Relaxed structures: MgY2Sc

Films of MgY2Sc with (110) faces were cut to different thicknesses. Each has the bulk's composition, and bare surfaces. The in-plane lattice was held at the bulk's, and all atoms relaxed.

MgY2Sc (P4/mmm), relaxed in PBEsol (GPAW):
{"group": "P4/mmm", "cell": {"a": 3.512, "c": 8.798}, "sites": [["Mg", "1d", 0.5, 0.5, 0.5], ["Sc", "1c", 0.5, 0.5, 0], ["Y", "2g", 0, 0, 0.2489]]}

MgY2Sc (P4/mmm), relaxed in optPBE-vdW (VASP):
{"group": "P4/mmm", "cell": {"a": 3.569, "c": 8.835}, "sites": [["Mg", "1d", 0.5, 0.5, 0.5], ["Sc", "1c", 0.5, 0.5, 0], ["Y", "2g", 0, 0, 0.2496]]}

The (110) surface of MgY2Sc (P4/mmm), 5.0 Å film, relaxed in r2SCAN (VASP):
8
Lattice="8.5426 0 0 0 5.1771 0 0 0 15.4796" pbc="T T F"
Mg 4.271 0 6.486
Y 2.257 2.589 6.507
Y 6.286 2.589 6.507
Sc 0 0 6.829
Sc 0 2.589 8.651
Y 2.257 0 8.973
Y 6.286 0 8.973
Mg 4.271 2.589 8.993

The (110) surface of MgY2Sc (P4/mmm), 5.0 Å film, relaxed in PBEsol (GPAW):
8
Lattice="8.7992 0 0 0 4.9659 0 0 0 15.4796" pbc="T T F"
Y 2.217 2.483 6.511
Y 6.582 2.483 6.511
Mg 4.4 0 6.673
Sc 0 0 6.824
Sc 0 2.483 8.655
Mg 4.4 2.483 8.807
Y 2.217 0 8.968
Y 6.582 0 8.968

The (110) surface of MgY2Sc (P4/mmm), 5.0 Å film, relaxed in optPBE-vdW (VASP):
8
Lattice="8.8354 0 0 0 5.0469 0 0 0 15.4796" pbc="T T F"
Y 2.233 2.523 6.495
Y 6.602 2.523 6.495
Mg 4.418 0 6.642
Sc 0 0 6.81
Sc 0 2.523 8.669
Mg 4.418 2.523 8.838
Y 2.233 0 8.984
Y 6.602 0 8.984

The (110) surface of MgY2Sc (P4/mmm), 7.4 Å film, relaxed in r2SCAN (VASP):
12
Lattice="8.5426 0 0 0 5.1771 0 0 0 17.9592" pbc="T T F"
Mg 4.271 0 6.358
Y 2.221 2.589 6.504
Y 6.322 2.589 6.504
Sc 0 0 6.934
Y 2.359 0 8.98
Y 6.183 0 8.98
Sc 0 2.589 8.98
Mg 4.271 2.589 8.98
Sc 0 0 11.026
Y 2.221 2.589 11.455
Y 6.322 2.589 11.455
Mg 4.271 0 11.601

The (110) surface of MgY2Sc (P4/mmm), 7.4 Å film, relaxed in PBEsol (GPAW):
12
Lattice="8.7992 0 0 0 4.9659 0 0 0 17.9592" pbc="T T F"
Mg 4.4 0 6.563
Y 2.241 2.483 6.564
Y 6.558 2.483 6.564
Sc 0 0 6.867
Y 2.246 0 8.98
Y 6.553 0 8.98
Sc 0 2.483 8.98
Mg 4.4 2.483 8.98
Sc 0 0 11.092
Mg 4.4 0 11.396
Y 2.241 2.483 11.395
Y 6.558 2.483 11.395

The (110) surface of MgY2Sc (P4/mmm), 7.4 Å film, relaxed in optPBE-vdW (VASP):
12
Lattice="8.8354 0 0 0 5.0469 0 0 0 17.9592" pbc="T T F"
Mg 4.418 0 6.479
Y 2.257 2.523 6.528
Y 6.578 2.523 6.528
Sc 0 0 6.85
Y 2.289 0 8.98
Y 6.546 0 8.98
Sc 0 2.523 8.98
Mg 4.418 2.523 8.98
Sc 0 0 11.109
Y 2.257 2.523 11.431
Y 6.578 2.523 11.431
Mg 4.418 0 11.48

The (110) surface of MgY2Sc (P4/mmm), 9.9 Å film, relaxed in r2SCAN (VASP):
16
Lattice="8.5426 0 0 0 5.1771 0 0 0 20.4387" pbc="T T F"
Mg 4.271 0 6.428
Y 2.245 2.589 6.44
Y 6.297 2.589 6.44
Sc 0 0 6.679
Sc 0 2.589 8.767
Y 2.202 0 8.946
Y 6.341 0 8.946
Mg 4.271 2.589 8.927
Mg 4.271 0 11.512
Y 2.202 2.589 11.493
Y 6.341 2.589 11.493
Sc 0 0 11.672
Sc 0 2.589 13.759
Y 2.245 0 13.999
Y 6.297 0 13.999
Mg 4.271 2.589 14.011

The (110) surface of MgY2Sc (P4/mmm), 9.9 Å film, relaxed in PBEsol (GPAW):
16
Lattice="8.7992 0 0 0 4.9659 0 0 0 20.4387" pbc="T T F"
Mg 4.4 0 6.605
Y 2.247 2.483 6.568
Y 6.552 2.483 6.568
Sc 0 0 6.758
Sc 0 2.483 8.871
Y 2.2 0 8.984
Y 6.599 0 8.984
Mg 4.4 2.483 8.994
Mg 4.4 0 11.445
Y 2.2 2.483 11.455
Y 6.599 2.483 11.455
Sc 0 0 11.567
Sc 0 2.483 13.681
Mg 4.4 2.483 13.834
Y 2.247 0 13.871
Y 6.552 0 13.871

The (110) surface of MgY2Sc (P4/mmm), 9.9 Å film, relaxed in optPBE-vdW (VASP):
16
Lattice="8.8354 0 0 0 5.0469 0 0 0 20.4387" pbc="T T F"
Mg 4.418 0 6.52
Y 2.263 2.523 6.512
Y 6.572 2.523 6.512
Sc 0 0 6.706
Sc 0 2.523 8.847
Y 2.225 0 8.962
Y 6.61 0 8.962
Mg 4.418 2.523 8.972
Mg 4.418 0 11.467
Y 2.225 2.523 11.477
Y 6.61 2.523 11.477
Sc 0 0 11.592
Sc 0 2.523 13.733
Y 2.263 0 13.926
Y 6.572 0 13.926
Mg 4.418 2.523 13.919

The (110) surface of MgY2Sc (P4/mmm), 12.4 Å film, relaxed in r2SCAN (VASP):
20
Lattice="8.5426 0 0 0 5.1771 0 0 0 22.9183" pbc="T T F"
Mg 4.271 0 6.366
Y 2.267 2.589 6.414
Y 6.276 2.589 6.414
Sc 0 0 6.608
Sc 0 2.589 8.724
Y 2.199 0 8.892
Y 6.343 0 8.892
Mg 4.271 2.589 8.968
Sc 0 0 11.459
Mg 4.271 0 11.459
Y 2.081 2.589 11.459
Y 6.462 2.589 11.459
Y 2.199 0 14.026
Y 6.343 0 14.026
Mg 4.271 2.589 13.95
Sc 0 2.589 14.194
Sc 0 0 16.31
Y 2.267 2.589 16.505
Y 6.276 2.589 16.505
Mg 4.271 0 16.553

The (110) surface of MgY2Sc (P4/mmm), 12.4 Å film, relaxed in PBEsol (GPAW):
20
Lattice="8.7992 0 0 0 4.9659 0 0 0 22.9183" pbc="T T F"
Mg 4.4 0 6.578
Y 2.273 2.483 6.571
Y 6.526 2.483 6.571
Sc 0 0 6.766
Sc 0 2.483 8.866
Y 2.217 0 8.983
Y 6.582 0 8.983
Mg 4.4 2.483 9.033
Sc 0 0 11.459
Mg 4.4 0 11.459
Y 2.155 2.483 11.459
Y 6.644 2.483 11.459
Y 2.217 0 13.935
Y 6.582 0 13.935
Mg 4.4 2.483 13.886
Sc 0 2.483 14.052
Sc 0 0 16.152
Mg 4.4 0 16.341
Y 2.273 2.483 16.347
Y 6.526 2.483 16.347

The (110) surface of MgY2Sc (P4/mmm), 12.4 Å film, relaxed in optPBE-vdW (VASP):
20
Lattice="8.8354 0 0 0 5.0469 0 0 0 22.9183" pbc="T T F"
Mg 4.418 0 6.467
Y 2.291 2.523 6.498
Y 6.545 2.523 6.498
Sc 0 0 6.682
Sc 0 2.523 8.815
Y 2.238 0 8.939
Y 6.597 0 8.939
Mg 4.418 2.523 9.003
Sc 0 0 11.459
Mg 4.418 0 11.459
Y 2.158 2.523 11.459
Y 6.677 2.523 11.459
Mg 4.418 2.523 13.915
Y 2.238 0 13.979
Y 6.597 0 13.979
Sc 0 2.523 14.103
Sc 0 0 16.236
Y 2.291 2.523 16.42
Y 6.545 2.523 16.42
Mg 4.418 0 16.451
